Relaxed structures: InGaSe2

In InGaSe2, every Se atom was replaced by S or Te. Each began in the structure of InGaSe2, and the atoms and the lattice relaxed within its symmetry.

InGaTe2 (Pm), relaxed in PBE+D3(BJ) (VASP):
{"group": "Pm", "cell": {"a": 7.281, "b": 4.189, "c": 8.829, "beta": 105.86}, "sites": [["Ga", "1a", 0.891, 0, 0.663], ["Ga", "1b", 0.5009, 0.5, 0.9999], ["In", "1a", 0.9894, 0, 0.9715], ["In", "1b", 0.3955, 0.5, 0.6916], ["Te", "1a", 0.1676, 0, 0.5171], ["Te", "1a", 0.3862, 0, 0.1442], ["Te", "1b", 0.6795, 0.5, 0.5214], ["Te", "1b", 0.8746, 0.5, 0.1451]]}

InGaTe2 (Pm), held on the lattice of InGaSe2, relaxed in PBE+D3(BJ) (VASP):
{"group": "Pm", "cell": {"a": 6.764, "b": 3.886, "c": 8.443, "beta": 105.35}, "sites": [["Ga", "1a", 0.8845, 0, 0.6499], ["Ga", "1b", 0.5106, 0.5, 0.0121], ["In", "1a", 0.9787, 0, 0.9609], ["In", "1b", 0.4026, 0.5, 0.7024], ["Te", "1a", 0.1719, 0, 0.5032], ["Te", "1a", 0.3807, 0, 0.1602], ["Te", "1b", 0.6623, 0.5, 0.4962], ["Te", "1b", 0.8932, 0.5, 0.1691]]}
